Computed properties of Mg6SiO8 (Fm-3m)

Mg6SiO8 was built from Mg6GeO8 (Fm-3m) by replacing Ge by Si.

Our DFT code relaxed the cell in r2SCAN, with our DFT code's soft PAW datasets, plane waves to 500 eV, Gaussian smearing of 0.02 eV. That geometry also served for the hybrid HSE06 (VASP).

Computing times, on virtual CPUs of a shared AMD EPYC server
Method | k-points | One run
r2SCAN (our DFT code) | 5×5×5 | 11 s on 1 CPU
r2SCAN (VASP) | 5×5×5 | not given
TASK (VASP) | 5×5×5 | not given
mBJ (VASP) | 5×5×5 | not given
HSE06 (VASP) | 3×3×3 | not given
DD-RSH-CAM+SOC (our DFT code) | 3×3×3 | 2.5 min on 2 CPUs
HSE06+BSE (VASP) | 5×5×5 | not given
One run is the wall time to compute the 15-atom cell from scratch, at fixed geometry with those k-points, plus any analysis of its bands, orbitals and charges, which differs between methods. One run of DD-RSH-CAM+SOC (our DFT code) leaves out the run for its permittivity. The time of a method with +BSE in its name includes its semilocal bands and screening, but not the run whose gap it borrows.

For the thermal conductivity, force constants were fitted to randomly displaced supercells, with k-meshes of their own, for the phonons' Boltzmann equation with three-phonon, four-phonon and isotope scattering. The crystal is perfect, ordered and at its 0 K volume, and conduction and scattering by electrons are left out. With r2SCAN or PBEsol, half of about 90 measured crystals came within a fifth and nine in ten within a factor of 2, not counting the softest and most anharmonic, for which no value is given. Heat that tunnels between modes is added, by Wigner's formula. A learned potential lacks long-range dipole forces, and is typically 10 to 25% from DFT.

The crystal is cubic (Fm-3m). Its primitive cell in extended XYZ format, in Å:
15
Lattice="0 4.1533 4.1533 4.1533 0 4.1533 4.1533 4.1533 0" pbc="T T T"
O 2.077 2.077 2.077
O 6.23 6.23 6.23
O 1.818 4.153 4.153
O 6.489 4.153 4.153
O 4.153 1.818 4.153
O 4.153 6.489 4.153
O 4.153 4.153 1.818
O 4.153 4.153 6.489
Mg 0 2.077 2.077
Mg 2.077 4.153 2.077
Mg 4.153 2.077 2.077
Mg 2.077 0 2.077
Mg 2.077 2.077 4.153
Mg 2.077 2.077 0
Si 0 0 0

At 0 K, r2SCAN finds no imaginary vibration at the zone centre.

Method | Band gap (eV) | Formation energy (eV/atom) | Volume per atom (Å³) | Mean lattice thermal conductivity at 300 K (W/(m K))
r2SCAN | 5.86 | −2.977 | 9.55 | 17.2
HSE06 | 6.83 | n/a | n/a | n/a

In r2SCAN the gap is nearly direct; the valence edge is mainly O p; the conduction edge is mainly Mg s and O s. The hybrid DD-RSH-CAM+SOC in our DFT code disagrees on the band gap, giving 9.14 eV. Excitons were added by the Bethe-Salpeter equation (HSE06+BSE, in VASP), on PBEsol bands moved rigidly to the gap of HSE06. The equation's k-mesh and limited bands can put its refractive index 5% off, or 10% near the absorption edge. HSE06's gap is often 1 to 3 eV too narrow in a wide-gap crystal, and about 1 eV in a thin film, which puts the excitons too low by as much, and an index up to 15% too high. In HSE06+BSE, the mean refractive index at 589 nm is 1.77.